Relaxed structures: PrCd2

The outermost plane of Cd on both faces of a (10-10) film of PrCd2 was replaced by Li, In or Pb. The film has 6 atoms in its cell. They relaxed, at the in-plane lattice that an earlier step gave it.

A (10-10) film of PrCd2, about 9 Å thick, spin-polarized, relaxed in PBEsol:
6
Lattice="5.1025 0 0 0 3.0648 0 0 0 20.3664" pbc="T T F"
Cd 0 1.532 6.427
Pr 2.551 0 7.939
Cd 0 1.532 9.46
Cd 2.551 1.532 10.906
Pr 0 0 12.427
Cd 2.551 1.532 13.939

A (10-10) film of PrCd2, about 9 Å thick, spin-polarized, relaxed in r2SCAN:
6
Lattice="5.1025 0 0 0 3.0648 0 0 0 20.3664" pbc="T T F"
Cd 0 1.532 6.189
Pr 2.551 0 7.812
Cd 0 1.532 9.457
Cd 2.551 1.532 10.91
Pr 0 0 12.555
Cd 2.551 1.532 14.177

A (10-10) film of PrCd2, about 9 Å thick, with Li for the outermost Cd, spin-polarized, relaxed in PBEsol:
6
Lattice="5.1025 0 0 0 3.0648 0 0 0 20.5124" pbc="T T F"
Li 0 1.532 6.419
Pr 2.551 0 8.216
Cd 0 1.532 9.406
Cd 2.551 1.532 11.106
Pr 0 0 12.297
Li 2.551 1.532 14.094

A (10-10) film of PrCd2, about 9 Å thick, with Li for the outermost Cd, spin-polarized, relaxed in r2SCAN:
6
Lattice="5.1025 0 0 0 3.0648 0 0 0 20.5124" pbc="T T F"
Li 0 1.532 6.244
Pr 2.551 0 8.128
Cd 0 1.532 9.41
Cd 2.551 1.532 11.102
Pr 0 0 12.384
Li 2.551 1.532 14.268

A (10-10) film of PrCd2, about 9 Å thick, with In for the outermost Cd, spin-polarized, relaxed in PBEsol:
6
Lattice="5.1025 0 0 0 3.0648 0 0 0 20.5124" pbc="T T F"
In 0 1.532 6.53
Pr 2.551 0 7.96
Cd 0 1.532 9.557
Cd 2.551 1.532 10.955
Pr 0 0 12.552
In 2.551 1.532 13.983

A (10-10) film of PrCd2, about 9 Å thick, with Pb for the outermost Cd, spin-polarized, relaxed in PBEsol:
6
Lattice="5.1025 0 0 0 3.0648 0 0 0 20.5124" pbc="T T F"
Pb 0 1.532 6.485
Pr 2.551 0 7.995
Cd 0 1.532 9.561
Cd 2.551 1.532 10.951
Pr 0 0 12.517
Pb 2.551 1.532 14.028

A (10-10) film of PrCd2, about 9 Å thick, with Pb for the outermost Cd, spin-polarized, relaxed in r2SCAN:
6
Lattice="5.1025 0 0 0 3.0648 0 0 0 20.5124" pbc="T T F"
Pb 0 1.532 6.356
Pr 2.551 0 7.916
Cd 0 1.532 9.537
Cd 2.551 1.532 10.975
Pr 0 0 12.597
Pb 2.551 1.532 14.157
